Relaxed structures: BN

In a sheet of strained BN, one B atom in 16 was replaced by Si, Zn or Sn. All runs used one cell of 32 atoms, in which the atoms relaxed at a fixed lattice.

A sheet of BN, under +1.6% of biaxial strain in its plane, relaxed in PBEsol (VASP):
32
Lattice="10.1748 0 0 -5.0874 8.8117 0 0 0 13.0038" pbc="T T F"
B 0 0 6.502
B 2.544 0 6.502
B 5.087 0 6.502
B 7.631 0 6.502
N 1.272 0.734 6.502
N 3.816 0.734 6.502
N 6.359 0.734 6.502
N 8.903 0.734 6.502
B -1.272 2.203 6.502
B 1.272 2.203 6.502
B 3.816 2.203 6.502
B 6.359 2.203 6.502
N 0 2.937 6.502
N 2.544 2.937 6.502
N 5.087 2.937 6.502
N 7.631 2.937 6.502
B -2.544 4.406 6.502
B 0 4.406 6.502
B 2.544 4.406 6.502
B 5.087 4.406 6.502
N -1.272 5.14 6.502
N 1.272 5.14 6.502
N 3.816 5.14 6.502
N 6.359 5.14 6.502
B -3.816 6.609 6.502
B -1.272 6.609 6.502
B 1.272 6.609 6.502
B 3.816 6.609 6.502
N -2.544 7.343 6.502
N 0 7.343 6.502
N 2.544 7.343 6.502
N 5.087 7.343 6.502

Si substituting for B in a sheet of BN, under +1.6% of biaxial strain in its plane, 1 in 16, spin-polarized, relaxed in PBEsol (VASP):
32
Lattice="10.1748 0 0 -5.0874 8.8117 0 0 0 13.0038" pbc="T T F"
Si 0 0 5.694
N 1.383 0.798 6.323
N 8.792 0.798 6.323
N 5.087 7.215 6.323
B 2.587 0.008 6.466
B 7.587 0.008 6.466
B 1.301 2.236 6.466
B 8.874 2.236 6.466
N 0 2.941 6.463
B 0 4.408 6.524
N -1.271 5.141 6.546
N 1.271 5.141 6.546
B -1.27 6.607 6.524
B 1.27 6.607 6.524
B 3.801 6.567 6.466
B 6.374 6.567 6.466
N -2.54 7.341 6.463
N 0 7.341 6.546
N 2.54 7.341 6.463
N 3.836 0.738 6.593
N 6.338 0.738 6.593
B 3.822 2.206 6.606
B 6.353 2.206 6.606
N 5.087 2.937 6.625
N 2.557 2.953 6.593
N 7.617 2.953 6.593
B -2.541 4.407 6.588
B 2.541 4.407 6.588
B 5.087 4.398 6.606
N 3.808 5.12 6.593
N 6.367 5.12 6.593
B 0 8.808 6.588

Zn substituting for B in a sheet of BN, under +1.6% of biaxial strain in its plane, 1 in 16, spin-polarized, relaxed in PBEsol (VASP):
32
Lattice="10.1748 0 0 -5.0874 8.8117 0 0 0 13.0038" pbc="T T F"
Zn 10.161 0.005 5.522
N 1.476 0.865 6.131
N 8.671 0.865 6.131
N 5.074 7.096 6.131
B 2.587 0.02 6.437
B 7.56 0.02 6.437
B 1.3 2.25 6.437
B 8.848 2.25 6.437
B 3.786 6.557 6.437
B 6.361 6.557 6.437
N -0.014 2.945 6.477
N -2.555 7.346 6.477
N 2.527 7.346 6.477
B -0.014 4.41 6.588
N -1.283 5.146 6.619
N 1.256 5.146 6.619
B -1.287 6.614 6.588
B 1.259 6.614 6.588
N -0.014 7.345 6.619
N 3.832 0.744 6.665
N 6.316 0.744 6.665
B 3.81 2.212 6.694
B 6.338 2.212 6.694
N 5.074 2.942 6.742
N 2.549 2.966 6.665
N 7.599 2.966 6.665
B 2.525 4.414 6.668
B 5.074 4.402 6.694
B 7.623 4.414 6.668
N 3.791 5.117 6.665
N 6.357 5.117 6.665
B -0.014 8.811 6.668

Sn substituting for B in a sheet of BN, under +1.6% of biaxial strain in its plane, 1 in 16, spin-polarized, relaxed in PBEsol (VASP):
32
Lattice="10.1748 0 0 -5.0874 8.8117 0 0 0 13.0038" pbc="T T F"
N 5.081 2.935 6.233
N 3.835 0.734 6.306
N 6.328 0.734 6.306
B 3.816 2.205 6.274
B 6.347 2.205 6.274
N 2.552 2.956 6.306
N 7.611 2.956 6.306
B 2.534 4.406 6.31
B 5.081 4.397 6.274
B 7.629 4.406 6.31
N 3.799 5.115 6.306
N 6.364 5.115 6.306
B -0.006 8.805 6.31
B -0.006 4.405 6.44
N -1.276 5.139 6.397
N 1.264 5.139 6.397
B -1.277 6.606 6.44
B 1.265 6.606 6.44
N -0.006 7.339 6.397
B 2.598 0.016 6.574
B 7.565 0.016 6.574
B 1.312 2.244 6.574
B 8.851 2.244 6.574
N -0.006 2.939 6.572
B 3.795 6.545 6.574
B 6.368 6.545 6.574
N -2.546 7.339 6.572
N 2.534 7.339 6.572
N 1.457 0.843 6.85
N 8.706 0.843 6.85
N 5.081 7.12 6.85
Sn 5.081 8.81 7.939
